Relaxed structures: Sb2Se3

In a sheet of Sb2Se3, a fraction x of the Sb atoms was replaced by Bi. Every composition used one cell of 15 atoms with 6 of these sites, and the atoms and the in-plane lattice relaxed.

A sheet of BiSb5Se9, relaxed in PBEsol (GPAW):
15
Lattice="6.0194 3.4753 0 -6.0194 3.4753 0 0 0 19.9582" pbc="T T F"
Se -2.006 1.158 6.565
Se 2.006 1.158 6.556
Se 0 4.634 6.565
Sb -4.013 2.324 8.099
Sb 0.006 2.313 8.099
Sb 4.007 2.313 8.099
Se 0 0 9.957
Se -2.007 3.475 9.957
Se 2.006 3.475 9.957
Bi 2.006 1.158 11.847
Sb -2.006 1.158 11.861
Sb 0 4.634 11.861
Se -0.094 2.371 13.421
Se 4.107 2.371 13.421
Se 2.006 5.684 13.421

A sheet of Bi4Sb2Se9, relaxed in PBEsol (GPAW):
15
Lattice="6.1116 3.5291 0 -6.1116 3.5291 0 0 0 20.2798" pbc="T T F"
Se 2.125 1.227 6.674
Se 4.074 4.606 6.68
Se -0.087 4.756 6.674
Bi -4.079 2.357 8.244
Bi 0.005 2.357 8.244
Sb -2.037 5.878 8.21
Se -6.102 3.529 10.14
Se -2.037 3.529 10.14
Se 2.028 3.529 10.14
Bi -4.079 4.701 12.036
Bi 0.005 4.701 12.036
Sb -2.037 1.18 12.07
Se -3.987 2.302 13.605
Se -0.087 2.302 13.605
Se 4.074 2.452 13.6

A sheet of Bi5SbSe9, relaxed in PBEsol (GPAW):
15
Lattice="6.1393 3.5445 0 -6.1393 3.5445 0 0 0 20.387" pbc="T T F"
Se 2.135 1.232 6.729
Se 4.093 4.624 6.729
Se -0.088 4.777 6.729
Bi -4.093 2.363 8.287
Bi 0 2.363 8.287
Sb 4.093 2.363 8.252
Se 0.008 0.004 10.174
Se -2.046 3.536 10.174
Se 2.039 3.549 10.174
Bi -2.046 1.186 12.108
Bi 2.042 1.179 12.108
Bi 0.004 4.724 12.108
Se -4.093 2.363 13.684
Se 0 2.363 13.684
Se 4.093 2.363 13.679
